Relaxed structures: TlO3Cl

Films of TlO3Cl with (11-20) faces were cut to different thicknesses. Each has the bulk's composition, and bare surfaces. The in-plane lattice was held at the bulk's, and all atoms relaxed.

TlO3Cl (R3m), relaxed in LDA (SIESTA):
{"group": "R3m", "cell": {"a": 5.84, "c": 7.629}, "sites": [["Cl", "3a", 0, 0, 0.4907], ["O", "9b", 0.0546, 0.5273, 0.0801], ["Tl", "3a", 0, 0, 0.0256]]}

The (11-20) surface of TlO3Cl (R3m), 6.0 Å film, relaxed in r2SCAN (VASP):
10
Lattice="6.3846 0.1014 0 -0.4087 4.3746 0 0 0 18.3898" pbc="T T F"
O 4.997 2.255 6.72
Cl 6.058 2.342 7.744
Tl 2.984 4.317 7.73
O 0.008 3.69 7.923
O 5.419 1.914 9.044
O 2.227 1.864 9.346
O 3.2 3.741 10.467
Cl 2.865 2.292 10.645
Tl -0.208 4.266 10.66
O 1.805 2.204 11.669

The (11-20) surface of TlO3Cl (R3m), 6.0 Å film, relaxed in PBEsol (VASP):
10
Lattice="6.4609 -0.0001 0 -0.483 4.3678 0 0 0 18.3898" pbc="T T F"
O 4.966 2.21 6.744
Cl 6.075 2.236 7.732
Tl 2.949 4.24 7.776
O 0.018 3.677 7.92
O 5.467 1.804 9.057
O 2.236 1.804 9.333
O 3.249 3.677 10.47
Tl -0.282 4.24 10.614
Cl 2.844 2.236 10.657
O 1.735 2.21 11.646

The (11-20) surface of TlO3Cl (R3m), 6.0 Å film, relaxed in HSE06 (VASP):
10
Lattice="6.8614 -0.186 0 -0.6386 4.5318 0 0 0 18.3898" pbc="T T F"
O 5.136 2.341 6.887
Cl 6.325 2.159 7.718
Tl 2.95 4.301 7.741
O 0.012 3.684 8.016
O 5.851 1.609 9.011
O 2.42 1.702 9.379
O 3.442 3.591 10.374
Tl -0.481 4.394 10.649
Cl 2.895 2.252 10.672
O 1.705 2.434 11.503

The (11-20) surface of TlO3Cl (R3m), 6.0 Å film, relaxed in LDA (SIESTA):
10
Lattice="6.0996 0.146 0 -0.3572 4.2076 0 0 0 18.3898" pbc="T T F"
O 4.811 2.125 6.665
Cl 5.827 2.288 7.759
Tl 2.943 4.154 7.804
O 0.034 3.638 7.884
O 5.091 1.917 9.071
O 2.041 1.844 9.319
O 3.084 3.711 10.506
Cl 2.777 2.215 10.631
Tl -0.107 4.081 10.586
O 1.761 2.052 11.725

The (11-20) surface of TlO3Cl (R3m), 8.9 Å film, relaxed in r2SCAN (VASP):
15
Lattice="6.3846 0.1014 0 -0.4087 4.3746 0 0 0 21.369" pbc="T T F"
O 4.851 2.227 6.625
Cl 5.965 2.342 7.602
O -0.065 3.682 7.704
Tl 3.001 4.351 7.751
O 5.37 1.954 8.933
O 2.196 2.007 9.485
Cl 3.047 2.278 10.685
O 3.3 3.761 10.685
Tl -0.162 4.24 10.685
O 2.196 2.007 11.884
O 5.37 1.954 12.436
Tl 3.001 4.351 13.618
O -0.065 3.682 13.665
Cl 5.965 2.342 13.767
O 4.851 2.227 14.744

The (11-20) surface of TlO3Cl (R3m), 8.9 Å film, relaxed in PBEsol (VASP):
15
Lattice="6.4609 -0.0001 0 -0.483 4.3678 0 0 0 21.369" pbc="T T F"
O 4.759 2.247 6.713
Cl 5.958 2.239 7.612
O -0.023 3.654 7.729
Tl 2.907 4.26 7.797
O 5.437 1.839 8.978
O 2.232 1.934 9.479
Cl 3.09 2.206 10.685
O 3.341 3.699 10.685
Tl -0.239 4.248 10.685
O 2.232 1.934 11.89
O 5.437 1.839 12.391
O -0.023 3.654 13.64
Tl 2.907 4.26 13.572
Cl 5.958 2.239 13.757
O 4.759 2.247 14.656

The (11-20) surface of TlO3Cl (R3m), 8.9 Å film, relaxed in HSE06 (VASP):
15
Lattice="6.8614 -0.186 0 -0.6386 4.5318 0 0 0 21.369" pbc="T T F"
O 4.903 2.42 6.82
Cl 6.165 2.185 7.54
O -0.041 3.672 7.731
Tl 2.869 4.288 7.757
O 5.78 1.691 8.882
O 2.438 1.869 9.5
Cl 3.268 2.161 10.685
O 3.489 3.626 10.685
Tl -0.455 4.522 10.685
O 2.438 1.869 11.869
O 5.78 1.691 12.487
O -0.041 3.672 13.638
Tl 2.869 4.288 13.612
Cl 6.165 2.185 13.829
O 4.903 2.42 14.549

The (11-20) surface of TlO3Cl (R3m), 8.9 Å film, relaxed in LDA (SIESTA):
15
Lattice="6.0996 0.146 0 -0.3572 4.2076 0 0 0 21.369" pbc="T T F"
O 4.704 2.12 6.672
Cl 5.767 2.291 7.73
O 0 3.627 7.807
Tl 2.941 4.183 7.857
O 5.069 1.938 9.064
O 2.022 1.933 9.462
Cl 2.899 2.201 10.685
O 3.154 3.719 10.685
Tl -0.093 4.045 10.685
O 2.022 1.933 11.907
O 5.069 1.938 12.305
Tl 2.941 4.183 13.512
Cl 5.767 2.291 13.639
O 0 3.627 13.562
O 4.704 2.12 14.697

The (11-20) surface of TlO3Cl (R3m), 11.9 Å film, relaxed in r2SCAN (VASP):
20
Lattice="6.3846 0.1014 0 -0.4087 4.3746 0 0 0 24.3481" pbc="T T F"
O 4.867 2.241 6.614
Cl 5.967 2.345 7.601
O -0.064 3.687 7.729
Tl 2.951 4.336 7.705
O 5.362 1.945 8.925
O 2.172 1.944 9.401
O 3.247 3.755 10.533
Cl 2.987 2.279 10.615
Tl -0.228 4.286 10.627
O 2.097 2.068 11.792
O 5.29 2.119 12.556
Cl -0.206 2.229 13.733
Tl 2.964 4.337 13.721
O 0.054 3.704 13.815
O 5.364 1.995 14.948
O 2.17 1.894 15.423
O 3.128 3.737 16.619
Tl -0.241 4.285 16.643
Cl 2.774 2.294 16.747
O 1.674 2.191 17.735

The (11-20) surface of TlO3Cl (R3m), 11.9 Å film, relaxed in PBEsol (VASP):
20
Lattice="6.4609 -0.0001 0 -0.483 4.3678 0 0 0 24.3481" pbc="T T F"
O 4.793 2.241 6.693
Cl 5.959 2.251 7.624
O -0.051 3.675 7.769
Tl 2.876 4.256 7.771
O 5.406 1.838 8.977
O 2.18 1.874 9.418
O 3.272 3.697 10.547
Cl 3.01 2.212 10.637
Tl -0.311 4.287 10.622
O 2.123 2.002 11.826
O 5.353 2.002 12.522
Cl -0.221 2.212 13.712
Tl 2.92 4.287 13.726
O 0.041 3.697 13.801
O 5.411 1.874 14.93
O 2.175 1.838 15.371
O 3.179 3.675 16.579
Tl -0.354 4.256 16.577
Cl 2.729 2.251 16.724
O 1.563 2.241 17.655

The (11-20) surface of TlO3Cl (R3m), 11.9 Å film, relaxed in HSE06 (VASP):
20
Lattice="6.8614 -0.186 0 -0.6386 4.5318 0 0 0 24.3481" pbc="T T F"
O 4.933 2.408 6.781
Cl 6.166 2.203 7.549
Tl 2.83 4.298 7.7
O -0.092 3.71 7.79
O 5.743 1.683 8.871
O 2.364 1.793 9.401
O 3.418 3.631 10.446
Tl 0.098 0.009 10.589
Cl 3.156 2.182 10.591
O 2.279 2.016 11.758
O 5.71 1.923 12.591
Tl 3.528 -0.084 13.759
Cl -0.274 2.275 13.757
O -0.013 3.724 13.902
O 5.795 1.7 14.947
O 2.312 1.776 15.477
O 3.339 3.617 16.558
Tl -0.601 4.391 16.648
Cl 2.735 2.296 16.8
O 1.502 2.501 17.568

The (11-20) surface of TlO3Cl (R3m), 11.9 Å film, relaxed in LDA (SIESTA):
20
Lattice="6.0996 0.146 0 -0.3572 4.2076 0 0 0 24.3481" pbc="T T F"
O 4.711 2.127 6.708
Cl 5.763 2.296 7.774
O -0.011 3.636 7.864
Tl 2.914 4.179 7.878
O 5.056 1.938 9.103
O 1.996 1.902 9.469
Cl 2.864 2.203 10.698
O 3.119 3.715 10.654
Tl -0.13 4.075 10.696
O 1.98 1.954 11.912
O 5.03 2.027 12.436
Cl 5.914 2.276 13.65
O 0.069 3.642 13.695
Tl 2.919 4.148 13.652
O 5.046 1.975 14.879
O 2.006 1.865 15.245
O 3.039 3.709 16.484
Tl -0.136 4.106 16.471
Cl 2.713 2.223 16.574
O 1.661 2.054 17.64
